Relaxed structures: Hf2Ti3N5

In Hf2Ti3N5, every Hf atom was replaced by Zr, Nb or Mo. Each began in the structure of Hf2Ti3N5, and the atoms and the lattice relaxed within its symmetry.

Hf2Ti3N5 (I4/mmm), relaxed in r2SCAN (VASP):
{"group": "I4/mmm", "cell": {"a": 3.087, "c": 21.932}, "sites": [["Hf", "4e", 0, 0, 0.3995], ["N", "2b", 0, 0, 0.5], ["N", "4e", 0, 0, 0.1014], ["N", "4e", 0, 0, 0.2991], ["Ti", "2a", 0, 0, 0], ["Ti", "4e", 0, 0, 0.2045]]}

Zr2Ti3N5 (I4/mmm), relaxed in r2SCAN (VASP):
{"group": "I4/mmm", "cell": {"a": 3.115, "c": 22.038}, "sites": [["N", "2b", 0, 0, 0.5], ["N", "4e", 0, 0, 0.1014], ["N", "4e", 0, 0, 0.2974], ["Ti", "2a", 0, 0, 0], ["Ti", "4e", 0, 0, 0.2041], ["Zr", "4e", 0, 0, 0.3991]]}

Nb2Ti3N5 (I4/mmm), relaxed in r2SCAN (VASP):
{"group": "I4/mmm", "cell": {"a": 3.058, "c": 21.507}, "sites": [["N", "2b", 0, 0, 0.5], ["N", "4e", 0, 0, 0.1002], ["N", "4e", 0, 0, 0.2978], ["Nb", "4e", 0, 0, 0.3991], ["Ti", "2a", 0, 0, 0], ["Ti", "4e", 0, 0, 0.2008]]}

Nb2Ti3N5 (I4/mmm), relaxed in PBEsol (VASP):
{"group": "I4/mmm", "cell": {"a": 3.035, "c": 21.339}, "sites": [["N", "2b", 0, 0, 0.5], ["N", "4e", 0, 0, 0.1002], ["N", "4e", 0, 0, 0.2979], ["Nb", "4e", 0, 0, 0.3992], ["Ti", "2a", 0, 0, 0], ["Ti", "4e", 0, 0, 0.2009]]}

Mo2Ti3N5 (I4/mmm), unstable to distortion according to a learned potential, relaxed in PBEsol (VASP):
{"group": "I4/mmm", "cell": {"a": 2.996, "c": 21.255}, "sites": [["Mo", "4e", 0, 0, 0.3973], ["N", "2b", 0, 0, 0.5], ["N", "4e", 0, 0, 0.0984], ["N", "4e", 0, 0, 0.2969], ["Ti", "2a", 0, 0, 0], ["Ti", "4e", 0, 0, 0.1976]]}

Nb2Ti3N5 (I4/mmm), held on the lattice of Hf2Ti3N5, relaxed in r2SCAN (VASP):
{"group": "I4/mmm", "cell": {"a": 3.087, "c": 21.931}, "sites": [["N", "2b", 0, 0, 0.5], ["N", "4e", 0, 0, 0.1003], ["N", "4e", 0, 0, 0.2981], ["Nb", "4e", 0, 0, 0.3992], ["Ti", "2a", 0, 0, 0], ["Ti", "4e", 0, 0, 0.201]]}

Nb2Ti3N5 (I4/mmm), held on the lattice of Hf2Ti3N5, relaxed in PBEsol (VASP):
{"group": "I4/mmm", "cell": {"a": 3.069, "c": 21.756}, "sites": [["N", "2b", 0, 0, 0.5], ["N", "4e", 0, 0, 0.1003], ["N", "4e", 0, 0, 0.2981], ["Nb", "4e", 0, 0, 0.3993], ["Ti", "2a", 0, 0, 0], ["Ti", "4e", 0, 0, 0.2011]]}
